Relaxed structures: Ta5Mo

Films of Ta5Mo with (010) faces were cut to different thicknesses. Each has the bulk's composition, and bare surfaces. Indices refer to the conventional cell of the ordered crystal (Cmmm). On the cubic axes of the simpler crystal in which Mo and Ta aren't told apart, (010) is of the type {110}. The in-plane lattice was held at the bulk's, and all atoms relaxed.

Ta5Mo (Cmmm), relaxed in N12 (VASP):
{"group": "Cmmm", "cell": {"a": 4.607, "b": 13.855, "c": 3.243}, "sites": [["Mo", "2c", 0, 0.5, 0.5], ["Ta", "2a", 0, 0, 0], ["Ta", "4i", 0, 0.3395, 0], ["Ta", "4j", 0, 0.1703, 0.5]]}

Ta5Mo (Cmmm), relaxed in r2SCAN+rVV10+SOC (our DFT code):
{"group": "Cmmm", "cell": {"a": 4.621, "b": 13.903, "c": 3.255}, "sites": [["Mo", "2c", 0, 0.5, 0.5], ["Ta", "2a", 0, 0, 0], ["Ta", "4i", 0, 0.3405, 0], ["Ta", "4j", 0, 0.1711, 0.5]]}

The (010) surface of Ta5Mo (Cmmm), 6.9 Å film, relaxed in r2SCAN (our DFT code):
6
Lattice="3.2643 0 0 0 4.6347 0 0 0 17.7014" pbc="T T F"
Ta 1.632 2.317 6.549
Ta 0 0 6.673
Mo 1.632 0 8.851
Ta 0 2.317 8.851
Ta 0 0 11.028
Ta 1.632 2.317 11.153

The (010) surface of Ta5Mo (Cmmm), 6.9 Å film, relaxed in PBEsol (our DFT code):
6
Lattice="3.2442 0 0 0 4.602 0 0 0 17.7014" pbc="T T F"
Ta 1.622 2.301 6.578
Ta 0 0 6.679
Mo 1.622 0 8.851
Ta 0 2.301 8.851
Ta 0 0 11.023
Ta 1.622 2.301 11.124

The (010) surface of Ta5Mo (Cmmm), 6.9 Å film, relaxed in N12 (VASP):
6
Lattice="3.2418 0 0 0 4.6086 0 0 0 17.7014" pbc="T T F"
Ta 1.621 2.304 6.568
Ta 0 0 6.683
Mo 1.621 0 8.851
Ta 0 2.304 8.851
Ta 0 0 11.018
Ta 1.621 2.304 11.133

The (010) surface of Ta5Mo (Cmmm), 6.9 Å film, relaxed in r2SCAN+rVV10+SOC (our DFT code):
6
Lattice="3.255 0 0 0 4.6212 0 0 0 17.7014" pbc="T T F"
Ta 1.627 2.311 6.549
Ta 0 0 6.677
Mo 1.627 0 8.851
Ta 0 2.311 8.851
Ta 0 0 11.024
Ta 1.627 2.311 11.153

The (010) surface of Ta5Mo (Cmmm), 13.8 Å film, relaxed in r2SCAN (our DFT code):
12
Lattice="3.2643 0 0 0 4.6347 0 0 0 24.6193" pbc="T T F"
Ta 1.632 2.317 6.553
Ta 0 0 6.669
Mo 1.632 0 8.841
Ta 0 2.317 8.826
Ta 0 0 11.067
Ta 1.632 2.317 11.196
Ta 1.632 0 13.424
Ta 0 2.317 13.553
Ta 0 0 15.794
Mo 1.632 2.317 15.778
Ta 0 2.317 17.95
Ta 1.632 0 18.067

The (010) surface of Ta5Mo (Cmmm), 13.8 Å film, relaxed in PBEsol (our DFT code):
12
Lattice="3.2442 0 0 0 4.602 0 0 0 24.6193" pbc="T T F"
Ta 1.622 2.301 6.602
Ta 0 0 6.704
Mo 1.622 0 8.869
Ta 0 2.301 8.854
Ta 0 0 11.084
Ta 1.622 2.301 11.198
Ta 1.622 0 13.421
Ta 0 2.301 13.536
Ta 0 0 15.766
Mo 1.622 2.301 15.75
Ta 0 2.301 17.915
Ta 1.622 0 18.017

The (010) surface of Ta5Mo (Cmmm), 13.8 Å film, relaxed in N12 (VASP):
12
Lattice="3.2418 0 0 0 4.6086 0 0 0 24.6193" pbc="T T F"
Ta 1.621 2.304 6.587
Ta 0 0 6.7
Ta 0 2.304 8.849
Mo 1.621 0 8.866
Ta 0 0 11.081
Ta 1.621 2.304 11.198
Ta 1.621 0 13.421
Ta 0 2.304 13.539
Ta 0 0 15.77
Mo 1.621 2.304 15.753
Ta 0 2.304 17.92
Ta 1.621 0 18.032

The (010) surface of Ta5Mo (Cmmm), 13.8 Å film, relaxed in r2SCAN+rVV10+SOC (our DFT code):
12
Lattice="3.255 0 0 0 4.6212 0 0 0 24.6193" pbc="T T F"
Ta 1.627 2.311 6.557
Ta 0 0 6.684
Ta 0 2.311 8.835
Mo 1.627 0 8.851
Ta 0 0 11.067
Ta 1.627 2.311 11.201
Ta 1.627 0 13.418
Ta 0 2.311 13.552
Ta 0 0 15.785
Mo 1.627 2.311 15.768
Ta 0 2.311 17.935
Ta 1.627 0 18.062

The (010) surface of Ta5Mo (Cmmm), 20.8 Å film, relaxed in r2SCAN (our DFT code):
18
Lattice="3.2643 0 0 0 4.6347 0 0 0 31.5372" pbc="T T F"
Ta 1.632 2.317 6.519
Ta 0 0 6.636
Mo 1.632 0 8.809
Ta 0 2.317 8.795
Ta 0 0 11.032
Ta 1.632 2.317 11.168
Ta 1.632 0 13.386
Ta 0 2.317 13.533
Ta 0 0 15.769
Mo 1.632 2.317 15.769
Ta 0 2.317 18.005
Ta 1.632 0 18.151
Ta 1.632 2.317 20.369
Ta 0 0 20.505
Mo 1.632 0 22.729
Ta 0 2.317 22.742
Ta 0 0 24.901
Ta 1.632 2.317 25.019

The (010) surface of Ta5Mo (Cmmm), 20.8 Å film, relaxed in PBEsol (our DFT code):
18
Lattice="3.2442 0 0 0 4.602 0 0 0 31.5372" pbc="T T F"
Ta 1.622 2.301 6.603
Ta 0 0 6.705
Mo 1.622 0 8.866
Ta 0 2.301 8.854
Ta 0 0 11.083
Ta 1.622 2.301 11.201
Ta 1.622 0 13.421
Ta 0 2.301 13.546
Ta 0 0 15.769
Mo 1.622 2.301 15.769
Ta 0 2.301 17.991
Ta 1.622 0 18.116
Ta 1.622 2.301 20.336
Ta 0 0 20.455
Mo 1.622 0 22.672
Ta 0 2.301 22.683
Ta 0 0 24.833
Ta 1.622 2.301 24.934

The (010) surface of Ta5Mo (Cmmm), 20.8 Å film, relaxed in N12 (VASP):
18
Lattice="3.2418 0 0 0 4.6086 0 0 0 31.5372" pbc="T T F"
Ta 1.621 2.304 6.572
Ta 0 0 6.69
Ta 0 2.304 8.837
Mo 1.621 0 8.854
Ta 0 0 11.067
Ta 1.621 2.304 11.188
Ta 1.621 0 13.406
Ta 0 2.304 13.537
Ta 0 0 15.769
Mo 1.621 2.304 15.769
Ta 0 2.304 18
Ta 1.621 0 18.131
Ta 1.621 2.304 20.349
Ta 0 0 20.47
Mo 1.621 0 22.683
Ta 0 2.304 22.7
Ta 0 0 24.847
Ta 1.621 2.304 24.965

The (010) surface of Ta5Mo (Cmmm), 20.8 Å film, relaxed in r2SCAN+rVV10+SOC (our DFT code):
18
Lattice="3.255 0 0 0 4.6212 0 0 0 31.5372" pbc="T T F"
Ta 1.627 2.311 6.535
Ta 0 0 6.662
Mo 1.627 0 8.83
Ta 0 2.311 8.817
Ta 0 0 11.044
Ta 1.627 2.311 11.185
Ta 1.627 0 13.39
Ta 0 2.311 13.542
Ta 0 0 15.769
Mo 1.627 2.311 15.769
Ta 0 2.311 17.995
Ta 1.627 0 18.147
Ta 1.627 2.311 20.352
Ta 0 0 20.493
Mo 1.627 0 22.707
Ta 0 2.311 22.721
Ta 0 0 24.876
Ta 1.627 2.311 25.002
